Relaxed structures: Fe3Pt

Films of Fe3Pt with (100) faces were cut to different thicknesses. Each has the bulk's composition, and bare surfaces. The in-plane lattice was held at the bulk's, and all atoms relaxed.

Fe3Pt (I4/mmm), spin-polarized, relaxed in r2SCAN:
{"group": "I4/mmm", "cell": {"a": 3.636, "c": 15.9}, "sites": [["Fe", "4c", 0, 0.5, 0], ["Fe", "4d", 0, 0.5, 0.25], ["Fe", "4e", 0, 0, 0.1254], ["Pt", "4e", 0, 0, 0.376]]}

The (100) surface of Fe3Pt (I4/mmm), 3.7 Å film, spin-polarized, relaxed in PBEsol:
16
Lattice="14.8437 0 0 0 3.6587 0 0 0 14.8293" pbc="T T F"
Fe 0 0 6.432
Pt 1.878 1.829 6.393
Pt 12.966 1.829 6.393
Fe 3.761 0 6.613
Fe 11.082 0 6.613
Fe 5.695 1.829 6.644
Fe 9.148 1.829 6.644
Fe 7.422 0 6.651
Fe 1.726 0 8.186
Fe 13.117 0 8.186
Fe 0 1.829 8.179
Fe 3.66 1.829 8.217
Fe 11.183 1.829 8.217
Pt 5.544 0 8.437
Pt 9.299 0 8.437
Fe 7.422 1.829 8.398

The (100) surface of Fe3Pt (I4/mmm), 3.7 Å film, spin-polarized, relaxed in r2SCAN:
16
Lattice="15.9073 0 0 0 3.636 0 0 0 14.8293" pbc="T T F"
Fe 5.986 1.818 6.433
Fe 9.922 1.818 6.433
Fe 0 0 6.453
Fe 3.929 0 6.558
Fe 7.954 0 6.615
Fe 11.978 0 6.558
Pt 2 1.818 6.588
Pt 13.907 1.818 6.588
Pt 5.954 0 8.241
Pt 9.954 0 8.241
Fe 0 1.818 8.214
Fe 4.025 1.818 8.272
Fe 11.883 1.818 8.272
Fe 1.968 0 8.397
Fe 13.939 0 8.397
Fe 7.954 1.818 8.376

The (100) surface of Fe3Pt (I4/mmm), 5.5 Å film, spin-polarized, relaxed in PBEsol:
24
Lattice="14.8437 0 0 0 3.6587 0 0 0 16.6587" pbc="T T F"
Fe 7.422 0 6.448
Pt 1.883 1.829 6.531
Fe 5.684 1.829 6.5
Fe 9.16 1.829 6.5
Pt 12.96 1.829 6.531
Fe 3.734 0 6.641
Fe 11.109 0 6.641
Fe 0 0 6.654
Fe 1.879 0 8.329
Pt 5.636 0 8.329
Pt 9.207 0 8.329
Fe 12.964 0 8.329
Fe 0 1.829 8.329
Fe 3.764 1.829 8.329
Fe 7.422 1.829 8.329
Fe 11.08 1.829 8.329
Fe 0 0 10.004
Fe 3.734 0 10.017
Fe 11.109 0 10.017
Pt 1.883 1.829 10.128
Pt 12.96 1.829 10.128
Fe 7.422 0 10.21
Fe 5.684 1.829 10.159
Fe 9.16 1.829 10.159

The (100) surface of Fe3Pt (I4/mmm), 5.5 Å film, spin-polarized, relaxed in r2SCAN:
24
Lattice="15.9073 0 0 0 3.636 0 0 0 16.6587" pbc="T T F"
Fe 6.088 1.818 6.448
Fe 9.819 1.818 6.448
Fe 7.954 0 6.549
Pt 1.976 1.818 6.537
Pt 13.931 1.818 6.537
Fe 0 0 6.609
Fe 3.969 0 6.646
Fe 11.939 0 6.646
Fe 2.06 0 8.329
Pt 5.992 0 8.329
Pt 9.916 0 8.329
Fe 13.847 0 8.329
Fe 0 1.818 8.329
Fe 4.018 1.818 8.329
Fe 7.954 1.818 8.329
Fe 11.89 1.818 8.329
Fe 0 0 10.05
Fe 3.969 0 10.013
Fe 11.939 0 10.013
Fe 7.954 0 10.11
Pt 1.976 1.818 10.122
Pt 13.931 1.818 10.122
Fe 6.088 1.818 10.211
Fe 9.819 1.818 10.211

The (100) surface of Fe3Pt (I4/mmm), 7.3 Å film, spin-polarized, relaxed in PBEsol:
32
Lattice="14.8437 0 0 0 3.6587 0 0 0 18.488" pbc="T T F"
Pt 1.913 1.829 6.446
Pt 12.931 1.829 6.446
Fe 7.422 0 6.538
Fe 0 0 6.556
Fe 3.742 0 6.646
Fe 11.102 0 6.646
Fe 5.749 1.829 6.589
Fe 9.095 1.829 6.589
Fe 0 1.829 8.207
Fe 1.854 0 8.255
Fe 12.989 0 8.255
Fe 3.73 1.829 8.333
Fe 11.114 1.829 8.333
Pt 5.596 0 8.405
Pt 9.247 0 8.405
Fe 7.422 1.829 8.455
Fe 0 0 10.033
Pt 1.826 1.829 10.083
Pt 13.018 1.829 10.083
Fe 3.692 0 10.155
Fe 11.152 0 10.155
Fe 5.567 1.829 10.233
Fe 9.276 1.829 10.233
Fe 7.422 0 10.281
Fe 3.68 1.829 11.842
Fe 11.164 1.829 11.842
Fe 1.673 0 11.899
Fe 13.17 0 11.899
Fe 7.422 1.829 11.932
Pt 5.509 0 12.042
Pt 9.335 0 12.042
Fe 0 1.829 11.95

The (100) surface of Fe3Pt (I4/mmm), 7.3 Å film, spin-polarized, relaxed in r2SCAN:
32
Lattice="15.9073 0 0 0 3.636 0 0 0 18.488" pbc="T T F"
Fe 7.954 0 6.435
Pt 1.923 1.818 6.55
Fe 6.205 1.818 6.54
Fe 9.703 1.818 6.54
Pt 13.984 1.818 6.55
Fe 0 0 6.679
Fe 3.788 0 6.703
Fe 12.119 0 6.703
Pt 5.943 0 8.24
Pt 9.965 0 8.24
Fe 7.954 1.818 8.332
Fe 1.967 0 8.37
Fe 13.94 0 8.37
Fe 0 1.818 8.421
Fe 3.952 1.818 8.379
Fe 11.955 1.818 8.379
Fe 4.001 0 10.109
Fe 7.954 0 10.067
Fe 11.906 0 10.109
Fe 5.986 1.818 10.118
Fe 9.921 1.818 10.118
Fe 0 0 10.156
Pt 2.011 1.818 10.248
Pt 13.896 1.818 10.248
Fe 4.166 1.818 11.785
Fe 7.954 1.818 11.809
Fe 11.742 1.818 11.785
Fe 1.749 0 11.948
Pt 6.031 0 11.938
Pt 9.877 0 11.938
Fe 14.158 0 11.948
Fe 0 1.818 12.053

The (100) surface of Fe3Pt (I4/mmm), 9.1 Å film, spin-polarized, relaxed in PBEsol:
40
Lattice="14.8437 0 0 0 3.6587 0 0 0 20.3174" pbc="T T F"
Fe 7.422 0 6.489
Pt 1.859 1.829 6.503
Fe 5.718 1.829 6.526
Fe 9.125 1.829 6.526
Pt 12.985 1.829 6.503
Fe 0 0 6.63
Fe 3.676 0 6.638
Fe 11.167 0 6.638
Fe 1.847 0 8.33
Pt 5.583 0 8.323
Pt 9.261 0 8.323
Fe 12.997 0 8.33
Fe 0 1.829 8.34
Fe 3.725 1.829 8.332
Fe 11.119 1.829 8.332
Fe 7.422 1.829 8.379
Fe 0 0 10.159
Fe 3.731 0 10.159
Fe 7.422 0 10.159
Fe 11.112 0 10.159
Pt 1.868 1.829 10.159
Fe 5.589 1.829 10.159
Fe 9.255 1.829 10.159
Pt 12.976 1.829 10.159
Fe 7.422 1.829 11.938
Fe 1.847 0 11.988
Pt 5.583 0 11.994
Pt 9.261 0 11.994
Fe 12.997 0 11.988
Fe 0 1.829 11.977
Fe 3.725 1.829 11.985
Fe 11.119 1.829 11.985
Fe 0 0 13.687
Fe 3.676 0 13.68
Fe 11.167 0 13.68
Fe 7.422 0 13.828
Pt 1.859 1.829 13.815
Fe 5.718 1.829 13.791
Fe 9.125 1.829 13.791
Pt 12.985 1.829 13.815

The (100) surface of Fe3Pt (I4/mmm), 9.1 Å film, spin-polarized, relaxed in r2SCAN:
40
Lattice="15.9073 0 0 0 3.636 0 0 0 20.3174" pbc="T T F"
Fe 7.954 0 6.486
Pt 1.954 1.818 6.515
Pt 13.953 1.818 6.515
Fe 0 0 6.561
Fe 6.2 1.818 6.586
Fe 9.708 1.818 6.586
Fe 3.824 0 6.688
Fe 12.083 0 6.688
Fe 1.986 0 8.313
Pt 5.958 0 8.294
Pt 9.95 0 8.294
Fe 13.922 0 8.313
Fe 0 1.818 8.333
Fe 3.961 1.818 8.387
Fe 7.954 1.818 8.425
Fe 11.947 1.818 8.387
Fe 0 0 10.159
Fe 3.98 0 10.159
Fe 7.954 0 10.159
Fe 11.927 0 10.159
Pt 1.956 1.818 10.159
Fe 5.959 1.818 10.159
Fe 9.948 1.818 10.159
Pt 13.951 1.818 10.159
Fe 3.961 1.818 11.931
Fe 7.954 1.818 11.893
Fe 11.947 1.818 11.931
Fe 1.986 0 12.004
Pt 5.958 0 12.023
Pt 9.95 0 12.023
Fe 13.922 0 12.004
Fe 0 1.818 11.984
Fe 3.824 0 13.629
Fe 12.083 0 13.629
Fe 6.2 1.818 13.731
Fe 9.708 1.818 13.731
Fe 0 0 13.756
Fe 7.954 0 13.831
Pt 1.954 1.818 13.802
Pt 13.953 1.818 13.802
